Hexagonal Mg4NiPdGe2 from first principles

Mg4NiPdGe2 was built from Mg4PtPdGe2 (P-6m2) by replacing Pt by Ni.

We optimised the atoms and lattice with plane-wave r2SCAN in VASP, keeping the symmetry. We then ran RPA@r2SCAN (VASP) on the result. For comparison we relaxed it with the machine-learned potential PET-OMat-S.

Computing times, on virtual CPUs of a shared AMD EPYC server
Method | k-points | One run
r2SCAN (VASP) | 11×11×5 | 3.5 min on 4 CPUs
RPA@r2SCAN (VASP) | n/a | 3.3 h on 16 CPUs
PET-OMat-S | n/a | under 1 s on 1 CPU
One run is the wall time to compute the 8-atom cell from scratch, at fixed geometry with those k-points, plus any analysis of its bands, orbitals and charges, which differs between methods. The RPA's time for a cell covers about twenty starts of its program, on the primitive cell and several k-meshes, which count as one run.

The properties listed below are for a state with no moment on Ni. The RPA's numerical error is about 5 meV per atom in a crystal with a clear gap and 15 in one without, or at times three times that, so it doesn't resolve smaller differences. Its formation energies count from magnetic elements whose own energies can be 0.1 to 0.2 eV per atom off. The density of states is a broadened average over interpolated bands, and can be 20% or more from the value at the Fermi level itself.

The crystal is hexagonal (P-6m2). Its primitive cell in POSCAR format:
Mg4NiPdGe2
1.0
4.2874 0 0
-2.1437 3.713 0
0 0 8.5492
Mg Ge Pd Ni
4 2 1 1
Direct
0 0 0.3389
0 0 0.6611
0.3333 0.6667 0.17
0.3333 0.6667 0.83
0.6667 0.3333 0
0.6667 0.3333 0.5
0 0 0
0.3333 0.6667 0.5

At 0 K, PET-OMat-S finds no imaginary vibration in a supercell of 32 atoms.

Method | Formation energy (eV/atom) | Volume per atom (Å³) | Bulk modulus (GPa) | Density of states at E_F (states/eV per atom)
r2SCAN | −0.342 | 17.01 | n/a | 0.29
RPA@r2SCAN | −0.338 | n/a | n/a | n/a
PET-OMat-S | −0.334 | 17.45 | 75 | n/a

It has no band gap in r2SCAN.